Relaxed structures: TiAuAl

Films of TiAuAl were cut with (100) or (110) faces. Each has the bulk's composition, and bare surfaces. The in-plane lattice was held at the bulk's, and all atoms relaxed.

The (100) surface of TiAuAl (I4mm), 8.8 Å film, relaxed in r2SCAN:
18
Lattice="11.2091 0 0 0 2.9413 0 0 0 20.3293" pbc="T T F"
Au 1.968 1.471 6.554
Al 9.589 1.471 6.58
Ti 5.507 1.471 6.739
Au 7.635 0 7.649
Ti 0.14 0 8.016
Al 3.6 0 7.989
Al 9.405 1.471 9.331
Ti 5.554 1.471 9.374
Au 2.014 1.471 9.671
Au 7.618 0 10.659
Al 3.8 0 10.999
Ti 11.159 0 10.955
Ti 5.745 1.471 12.313
Al 9.204 1.471 12.34
Au 2.031 1.471 12.681
Ti 11.112 0 13.59
Al 3.984 0 13.749
Au 7.573 0 13.775

The (100) surface of TiAuAl (I4mm), 8.8 Å film, relaxed in PBEsol:
18
Lattice="11.106 0 0 0 2.9314 0 0 0 20.3293" pbc="T T F"
Au 1.932 1.466 6.555
Al 9.527 1.466 6.594
Ti 5.444 1.466 6.735
Au 7.556 0 7.667
Ti 0.157 0 8.047
Al 3.549 0 7.99
Al 9.333 1.466 9.339
Ti 5.506 1.466 9.354
Au 1.991 1.466 9.679
Au 7.544 0 10.65
Al 3.78 0 10.991
Ti 11.059 0 10.975
Ti 5.71 1.466 12.283
Al 9.102 1.466 12.34
Au 2.003 1.466 12.663
Ti 10.997 0 13.594
Al 3.974 0 13.735
Au 7.485 0 13.774
